Relaxed structures: TiV2Ru

Hydrostatic pressure was applied to TiV2Ru. The atoms and the lattice relaxed at each pressure.

TiV2Ru (F-43m), relaxed in AM05 (ABINIT):
{"group": "F-43m", "cell": {"a": 6.004}, "sites": [["Ru", "4d", 0.25, 0.25, 0.75], ["Ti", "4a", 0, 0, 0], ["V", "4b", 0, 0, 0.5], ["V", "4c", 0.25, 0.25, 0.25]]}

TiV2Ru (F-43m), relaxed in LAK (VASP):
{"group": "F-43m", "cell": {"a": 6.135}, "sites": [["Ru", "4d", 0.25, 0.25, 0.75], ["Ti", "4a", 0, 0, 0], ["V", "4b", 0, 0, 0.5], ["V", "4c", 0.25, 0.25, 0.25]]}

TiV2Ru (F-43m), relaxed in mBEEF (VASP):
{"group": "F-43m", "cell": {"a": 6.032}, "sites": [["Ru", "4d", 0.25, 0.25, 0.75], ["Ti", "4a", 0, 0, 0], ["V", "4b", 0, 0, 0.5], ["V", "4c", 0.25, 0.25, 0.25]]}

TiV2Ru (F-43m), relaxed in HSE06 (our DFT code):
{"group": "F-43m", "cell": {"a": 6.017}, "sites": [["Ru", "4d", 0.25, 0.25, 0.75], ["Ti", "4a", 0, 0, 0], ["V", "4b", 0, 0, 0.5], ["V", "4c", 0.25, 0.25, 0.25]]}

TiV2Ru (F-43m), relaxed in HISS (our DFT code):
{"group": "F-43m", "cell": {"a": 5.999}, "sites": [["Ru", "4d", 0.25, 0.25, 0.75], ["Ti", "4a", 0, 0, 0], ["V", "4b", 0, 0, 0.5], ["V", "4c", 0.25, 0.25, 0.25]]}

TiV2Ru (F-43m), at 3 GPa, relaxed in r2SCAN (our DFT code):
{"group": "F-43m", "cell": {"a": 6.018}, "sites": [["Ru", "4d", 0.25, 0.25, 0.75], ["Ti", "4a", 0, 0, 0], ["V", "4b", 0, 0, 0.5], ["V", "4c", 0.25, 0.25, 0.25]]}

TiV2Ru (F-43m), at 3 GPa, relaxed in PBEsol (our DFT code):
{"group": "F-43m", "cell": {"a": 5.975}, "sites": [["Ru", "4d", 0.25, 0.25, 0.75], ["Ti", "4a", 0, 0, 0], ["V", "4b", 0, 0, 0.5], ["V", "4c", 0.25, 0.25, 0.25]]}

TiV2Ru (F-43m), at 3 GPa, relaxed in AM05 (ABINIT):
{"group": "F-43m", "cell": {"a": 5.977}, "sites": [["Ru", "4d", 0.25, 0.25, 0.75], ["Ti", "4a", 0, 0, 0], ["V", "4b", 0, 0, 0.5], ["V", "4c", 0.25, 0.25, 0.25]]}

TiV2Ru (F-43m), at 3 GPa, relaxed in LAK (VASP):
{"group": "F-43m", "cell": {"a": 6.106}, "sites": [["Ru", "4d", 0.25, 0.25, 0.75], ["Ti", "4a", 0, 0, 0], ["V", "4b", 0, 0, 0.5], ["V", "4c", 0.25, 0.25, 0.25]]}

TiV2Ru (F-43m), at 3 GPa, relaxed in mBEEF (VASP):
{"group": "F-43m", "cell": {"a": 6.003}, "sites": [["Ru", "4d", 0.25, 0.25, 0.75], ["Ti", "4a", 0, 0, 0], ["V", "4b", 0, 0, 0.5], ["V", "4c", 0.25, 0.25, 0.25]]}

TiV2Ru (F-43m), at 3 GPa, relaxed in HSE06 (our DFT code):
{"group": "F-43m", "cell": {"a": 5.991}, "sites": [["Ru", "4d", 0.25, 0.25, 0.75], ["Ti", "4a", 0, 0, 0], ["V", "4b", 0, 0, 0.5], ["V", "4c", 0.25, 0.25, 0.25]]}

TiV2Ru (F-43m), at 3 GPa, relaxed in HISS (our DFT code):
{"group": "F-43m", "cell": {"a": 5.975}, "sites": [["Ru", "4d", 0.25, 0.25, 0.75], ["Ti", "4a", 0, 0, 0], ["V", "4b", 0, 0, 0.5], ["V", "4c", 0.25, 0.25, 0.25]]}

TiV2Ru (F-43m), at 6 GPa, relaxed in r2SCAN (our DFT code):
{"group": "F-43m", "cell": {"a": 5.992}, "sites": [["Ru", "4d", 0.25, 0.25, 0.75], ["Ti", "4a", 0, 0, 0], ["V", "4b", 0, 0, 0.5], ["V", "4c", 0.25, 0.25, 0.25]]}

TiV2Ru (F-43m), at 6 GPa, relaxed in PBEsol (our DFT code):
{"group": "F-43m", "cell": {"a": 5.95}, "sites": [["Ru", "4d", 0.25, 0.25, 0.75], ["Ti", "4a", 0, 0, 0], ["V", "4b", 0, 0, 0.5], ["V", "4c", 0.25, 0.25, 0.25]]}

TiV2Ru (F-43m), at 6 GPa, relaxed in AM05 (ABINIT):
{"group": "F-43m", "cell": {"a": 5.951}, "sites": [["Ru", "4d", 0.25, 0.25, 0.75], ["Ti", "4a", 0, 0, 0], ["V", "4b", 0, 0, 0.5], ["V", "4c", 0.25, 0.25, 0.25]]}

TiV2Ru (F-43m), at 6 GPa, relaxed in LAK (VASP):
{"group": "F-43m", "cell": {"a": 6.078}, "sites": [["Ru", "4d", 0.25, 0.25, 0.75], ["Ti", "4a", 0, 0, 0], ["V", "4b", 0, 0, 0.5], ["V", "4c", 0.25, 0.25, 0.25]]}

TiV2Ru (F-43m), at 6 GPa, relaxed in mBEEF (VASP):
{"group": "F-43m", "cell": {"a": 5.976}, "sites": [["Ru", "4d", 0.25, 0.25, 0.75], ["Ti", "4a", 0, 0, 0], ["V", "4b", 0, 0, 0.5], ["V", "4c", 0.25, 0.25, 0.25]]}

TiV2Ru (F-43m), at 6 GPa, relaxed in HSE06 (our DFT code):
{"group": "F-43m", "cell": {"a": 5.966}, "sites": [["Ru", "4d", 0.25, 0.25, 0.75], ["Ti", "4a", 0, 0, 0], ["V", "4b", 0, 0, 0.5], ["V", "4c", 0.25, 0.25, 0.25]]}

TiV2Ru (F-43m), at 6 GPa, relaxed in HISS (our DFT code):
{"group": "F-43m", "cell": {"a": 5.951}, "sites": [["Ru", "4d", 0.25, 0.25, 0.75], ["Ti", "4a", 0, 0, 0], ["V", "4b", 0, 0, 0.5], ["V", "4c", 0.25, 0.25, 0.25]]}

TiV2Ru (F-43m), at 9 GPa, relaxed in r2SCAN (our DFT code):
{"group": "F-43m", "cell": {"a": 5.967}, "sites": [["Ru", "4d", 0.25, 0.25, 0.75], ["Ti", "4a", 0, 0, 0], ["V", "4b", 0, 0, 0.5], ["V", "4c", 0.25, 0.25, 0.25]]}

TiV2Ru (F-43m), at 9 GPa, relaxed in PBEsol (our DFT code):
{"group": "F-43m", "cell": {"a": 5.925}, "sites": [["Ru", "4d", 0.25, 0.25, 0.75], ["Ti", "4a", 0, 0, 0], ["V", "4b", 0, 0, 0.5], ["V", "4c", 0.25, 0.25, 0.25]]}

TiV2Ru (F-43m), at 9 GPa, relaxed in AM05 (ABINIT):
{"group": "F-43m", "cell": {"a": 5.926}, "sites": [["Ru", "4d", 0.25, 0.25, 0.75], ["Ti", "4a", 0, 0, 0], ["V", "4b", 0, 0, 0.5], ["V", "4c", 0.25, 0.25, 0.25]]}

TiV2Ru (F-43m), at 9 GPa, relaxed in LAK (VASP):
{"group": "F-43m", "cell": {"a": 6.052}, "sites": [["Ru", "4d", 0.25, 0.25, 0.75], ["Ti", "4a", 0, 0, 0], ["V", "4b", 0, 0, 0.5], ["V", "4c", 0.25, 0.25, 0.25]]}

TiV2Ru (F-43m), at 9 GPa, relaxed in mBEEF (VASP):
{"group": "F-43m", "cell": {"a": 5.95}, "sites": [["Ru", "4d", 0.25, 0.25, 0.75], ["Ti", "4a", 0, 0, 0], ["V", "4b", 0, 0, 0.5], ["V", "4c", 0.25, 0.25, 0.25]]}

TiV2Ru (F-43m), at 9 GPa, relaxed in HSE06 (our DFT code):
{"group": "F-43m", "cell": {"a": 5.943}, "sites": [["Ru", "4d", 0.25, 0.25, 0.75], ["Ti", "4a", 0, 0, 0], ["V", "4b", 0, 0, 0.5], ["V", "4c", 0.25, 0.25, 0.25]]}

TiV2Ru (F-43m), at 9 GPa, relaxed in HISS (our DFT code):
{"group": "F-43m", "cell": {"a": 5.928}, "sites": [["Ru", "4d", 0.25, 0.25, 0.75], ["Ti", "4a", 0, 0, 0], ["V", "4b", 0, 0, 0.5], ["V", "4c", 0.25, 0.25, 0.25]]}
